ScPd5Al4 (P4/mmm)

ScPd5Al4 was derived from MgPd5Al4 (P4/mmm) by replacing Mg by Sc.

Method
Structure relaxed by r2SCAN in a DFT program. Also run on that structure: the hybrid HISS. Relaxed separately: PBEsol and the machine-learned potential PET-OMat-S.

Computing times, on virtual CPUs of a shared AMD EPYC server
Method | k-points | One run
r2SCAN | 11×11×2 | 56 s on 1 CPU
PBEsol | 11×11×2 | 57 s on 1 CPU
r2SCAN+rVV10 | 11×11×2 | 27 s on 1 CPU
HSE06 | 10×10×2 | 55 s on 4 CPUs
HISS | 10×10×2 | 53 s on 4 CPUs
PET-OMat-S | n/a | under 1 s on 1 CPU
One run is the wall time to compute the 10-atom cell from scratch, at fixed geometry with those k-points, plus any analysis of its bands, orbitals and charges, which differs between methods.

The resistivity is only the part that phonons cause in a perfect, ordered crystal, by the Boltzmann equation with harmonic phonons and no thermal expansion. In tests, half of 74 compounds measured 1.1 to 2 times r2SCAN's value, or 1.2 to 2.1 times PBEsol's, in part from their defects. A quarter measured more, carbides often several times as much, and a few about a third less than was computed. The mean over directions is the inverse of the mean conductivity, and is near a polycrystal's value. HISS tends to make a metal's bands too wide and its moments too large, so a GGA is often nearer to measurement. HISS is a doubly range-separated hybrid on PBE, with exact exchange only at middle range. The density of states is a broadened average over interpolated bands, and can be 20% or more from the value at the Fermi level itself.

Structure
Tetragonal, P4/mmm (No. 123), with a = 3.077 Å, c = 15.742 Å
Sc 1a (0, 0, 0)
Al 2g (0, 0, 0.2124), 2g (0, 0, 0.4051)
Pd 1d (1/2, 1/2, 1/2), 2h (1/2, 1/2, 0.1212), 2h (1/2, 1/2, 0.3107)

Properties
Property | r2SCAN | PBEsol | PET-OMat-S | HISS
Formation energy (eV/atom) | −0.906 | −0.899 | −0.873 | n/a
Volume per atom (Å³) | 14.90 | 14.72 | 15.26 | n/a
Resistivity from phonons at 300 K (mean over directions), in μΩ cm | 13.13 | 13.67 | n/a | n/a
Bulk modulus (GPa) | n/a | 157 | 137 | n/a
Density of states at E_F (states/eV per atom) | 0.40 | 0.43 | n/a | 0.31
Highest phonon at Γ (cm⁻¹) | n/a | 329 | 305 | n/a

It has no band gap in r2SCAN. It has none in HSE06 or HISS either.

Stability
At 0 K, r2SCAN finds no imaginary vibration in a supercell of 320 atoms.